Mn2Fe2PdNi5 (Pmmm)

This crystal was modelled from Fe4PdNi5 (Pmmm) by replacing 50% of the Fe by Mn in an ordered pattern.

Method
The DFT code relaxed the cell in PBEsol, with the DFT code's soft PAW datasets, plane waves to 420 eV, Gaussian smearing of 0.1 eV. A copy was also relaxed with the machine-learned potential SevenNet-l3i5 and r2SCAN.

Computing times, on virtual CPUs of a shared AMD EPYC server
Method | k-points | One run
PBEsol | 12×9×2 | 1.7 min on 1 CPU
r2SCAN | 12×9×2 | 87 s on 1 CPU
SevenNet-l3i5 | n/a | under 1 s on 1 CPU
One run is the wall time to compute the 10-atom cell from scratch, at fixed geometry with those k-points, plus any analysis of its bands, orbitals and charges, which differs between methods.

The formation energy's elemental references include antiferromagnetic fcc Mn. The density of states is a broadened average over interpolated bands, and can be 20% or more from the value at the Fermi level itself. Bulk Mn2Fe2PdNi5 was computed with parallel spins. At its relaxed geometry under PBEsol, the lower of two antiparallel starts ends within 15 meV per magnetic atom, so the true order is left open.

Structure
The crystal is orthorhombic, Pmmm (No. 47), with a = 2.571 Å, b = 3.456 Å, c = 12.821 Å. Its sites are Fe 2q (0, 0, 0.0940); Mn 2q (0, 0, 0.2943); Ni 1f (1/2, 1/2, 0), 2t (1/2, 1/2, 0.1927), 2t (1/2, 1/2, 0.3881); Pd 1c (0, 0, 1/2).

Properties
Formation energy (eV/atom): PBEsol gives 0.005, SevenNet-l3i5 gives −0.061, r2SCAN gives −0.123
Spin moment per atom (μB): PBEsol gives 1.41, r2SCAN gives 1.68
Volume per atom (Å³): PBEsol gives 11.39, SevenNet-l3i5 gives 11.83, r2SCAN gives 11.95
Bulk modulus (GPa): PBEsol gives 157, SevenNet-l3i5 gives 170, r2SCAN gives 174
Density of states within 0.4 eV of E_F (states/eV per atom): PBEsol gives 1.15, r2SCAN gives 0.71

It has no band gap in PBEsol, and the states at the Fermi level are mainly Ni d and Mn d. The hybrid HSE06 in a DFT program has no result, as it relaxes the crystal to another structure. The hybrid HSE12 in a DFT program has no result, as it relaxes the crystal to another structure.

Stability
At 0 K, PBEsol finds no imaginary vibration at the zone centre.